Relaxed structures: ZnGeO3

The amount of Ga in ZnGeO3 was varied, by putting it in place of one Ge atom in cells of 40 and 20 atoms. In each cell the atoms and the lattice relaxed.

Ga substituting for Ge in ZnGeO3 (R-3), 12.5% Ga, spin-polarized, relaxed in PBE (VASP):
{"group": "R3", "cell": {"a": 10.119, "c": 14.028}, "sites": [["Ga", "3a", 0, 0, 0.8501], ["Ge", "3a", 0, 0, 0.1562], ["Ge", "9b", 0.166, 0.3342, 0.4887], ["Ge", "9b", 0.1663, 0.832, 0.1767], ["O", "9b", 0.0061, 0.3196, 0.575], ["O", "9b", 0.0068, 0.8231, 0.5751], ["O", "9b", 0.015, 0.8558, 0.2429], ["O", "9b", 0.0211, 0.673, 0.0907], ["O", "9b", 0.0234, 0.1745, 0.0901], ["O", "9b", 0.153, 0.4776, 0.0892], ["O", "9b", 0.1618, 0.0113, 0.756], ["O", "9b", 0.1758, 0.6942, 0.5805], ["Zn", "3a", 0, 0, 0.37], ["Zn", "3a", 0, 0, 0.6399], ["Zn", "9b", 0.1667, 0.8321, 0.9635], ["Zn", "9b", 0.1682, 0.3366, 0.6995]]}

Ga substituting for Ge in ZnGeO3 (R-3), 25% Ga, spin-polarized, relaxed in PBE (VASP):
20
Lattice="-5.0711 0 0 2.5356 -4.3917 0 0 2.9278 9.3367" pbc="T T T"
Zn -2.536 -1.464 0.494
O 1.496 -2.986 1.238
O -0.698 -1.603 1.238
O -3.334 0.197 1.238
Ga 0 0 2.129
Ge 0 -2.928 2.524
O -1.643 -3.092 3.436
O 0.679 -1.423 3.436
O -1.572 0.123 3.436
Zn -2.536 -1.464 4.161
Zn 0 0 5.074
O -0.989 -1.576 5.943
O -3.212 -0.069 5.943
O -0.87 1.645 5.943
Ge -2.536 1.464 6.85
Ge -2.536 -1.464 7.149
O 0.875 -1.651 8.072
O -1.867 0.067 8.072
O -4.079 1.584 8.072
Zn 0 0 8.918
